Relaxed structures: Tl2ClI

A uniaxial stress strained Tl2ClI along [100]. Positive strain is tensile. Indices refer to the conventional cell of the ordered crystal (Amm2). The atoms and the rest of the lattice relaxed, so that the only stress is the imposed one.

Tl2ClI (Amm2), unstable to distortion according to a learned potential, relaxed in PBEsol (our DFT code):
{"group": "Amm2", "cell": {"a": 4.903, "b": 4.51, "c": 12.277}, "sites": [["Cl", "2a", 0, 0, 0.1426], ["I", "2b", 0.5, 0, 0.8707], ["Tl", "2a", 0, 0, 0.3805], ["Tl", "2b", 0.5, 0, 0.6062]]}

Tl2ClI (Amm2), unstable to distortion according to a learned potential, relaxed in LDA (SIESTA):
{"group": "Amm2", "cell": {"a": 4.791, "b": 4.408, "c": 11.92}, "sites": [["Cl", "2a", 0, 0, 0.1393], ["I", "2b", 0.5, 0, 0.8706], ["Tl", "2a", 0, 0, 0.3858], ["Tl", "2b", 0.5, 0, 0.6043]]}

Tl2ClI (Amm2), -1.5% uniaxial strain along [100], relaxed in PBEsol (our DFT code):
{"group": "Amm2", "cell": {"a": 4.829, "b": 4.556, "c": 12.295}, "sites": [["Cl", "2a", 0, 0, 0.1435], ["I", "2b", 0.5, 0, 0.8695], ["Tl", "2a", 0, 0, 0.3809], ["Tl", "2b", 0.5, 0, 0.6061]]}

Tl2ClI (Amm2), -1.5% uniaxial strain along [100], relaxed in LDA (SIESTA):
{"group": "Amm2", "cell": {"a": 4.718, "b": 4.46, "c": 11.934}, "sites": [["Cl", "2a", 0, 0, 0.1402], ["I", "2b", 0.5, 0, 0.87], ["Tl", "2a", 0, 0, 0.3856], ["Tl", "2b", 0.5, 0, 0.6042]]}

Tl2ClI (Amm2), -3% uniaxial strain along [100], relaxed in PBEsol (our DFT code):
{"group": "Amm2", "cell": {"a": 4.756, "b": 4.603, "c": 12.316}, "sites": [["Cl", "2a", 0, 0, 0.1442], ["I", "2b", 0.5, 0, 0.8685], ["Tl", "2a", 0, 0, 0.3812], ["Tl", "2b", 0.5, 0, 0.606]]}

Tl2ClI (Amm2), -3% uniaxial strain along [100], relaxed in LDA (SIESTA):
{"group": "Amm2", "cell": {"a": 4.646, "b": 4.511, "c": 11.951}, "sites": [["Cl", "2a", 0, 0, 0.141], ["I", "2b", 0.5, 0, 0.8693], ["Tl", "2a", 0, 0, 0.3855], ["Tl", "2b", 0.5, 0, 0.6042]]}

Tl2ClI (Amm2), -4.5% uniaxial strain along [100], relaxed in PBEsol (our DFT code):
{"group": "Amm2", "cell": {"a": 4.682, "b": 4.651, "c": 12.34}, "sites": [["Cl", "2a", 0, 0, 0.145], ["I", "2b", 0.5, 0, 0.8676], ["Tl", "2a", 0, 0, 0.3813], ["Tl", "2b", 0.5, 0, 0.6061]]}

Tl2ClI (Amm2), -4.5% uniaxial strain along [100], relaxed in LDA (SIESTA):
{"group": "Amm2", "cell": {"a": 4.575, "b": 4.563, "c": 11.967}, "sites": [["Cl", "2a", 0, 0, 0.1416], ["I", "2b", 0.5, 0, 0.8689], ["Tl", "2a", 0, 0, 0.3852], ["Tl", "2b", 0.5, 0, 0.6043]]}

Tl2ClI (Amm2), -4.5% uniaxial strain along [100], other dimensions held, relaxed in PBEsol (our DFT code):
{"group": "Amm2", "cell": {"a": 4.682, "b": 4.51, "c": 12.277}, "sites": [["Cl", "2a", 0, 0, 0.1455], ["I", "2b", 0.5, 0, 0.8638], ["Tl", "2a", 0, 0, 0.3868], ["Tl", "2b", 0.5, 0, 0.6039]]}

Tl2ClI (Amm2), -4.5% uniaxial strain along [100], other dimensions held, relaxed in LDA (SIESTA):
{"group": "Amm2", "cell": {"a": 4.575, "b": 4.409, "c": 11.921}, "sites": [["Cl", "2a", 0, 0, 0.1427], ["I", "2b", 0.5, 0, 0.8635], ["Tl", "2a", 0, 0, 0.3918], ["Tl", "2b", 0.5, 0, 0.602]]}
